Relaxed structures: V3Ga

In V3Ga, a fraction x of the V atoms was replaced by Nb. Every composition used one cell of 8 atoms with 6 of these sites, and the atoms and the lattice relaxed.

NbV5Ga2 (P-4m2), relaxed in PBE (GPAW):
{"group": "P-4m2", "cell": {"a": 4.909, "c": 4.793}, "sites": [["Ga", "2g", 0, 0.5, 0.2439], ["Nb", "1c", 0.5, 0.5, 0.5], ["V", "1b", 0.5, 0.5, 0], ["V", "4j", 0, 0.2375, 0.7503]]}
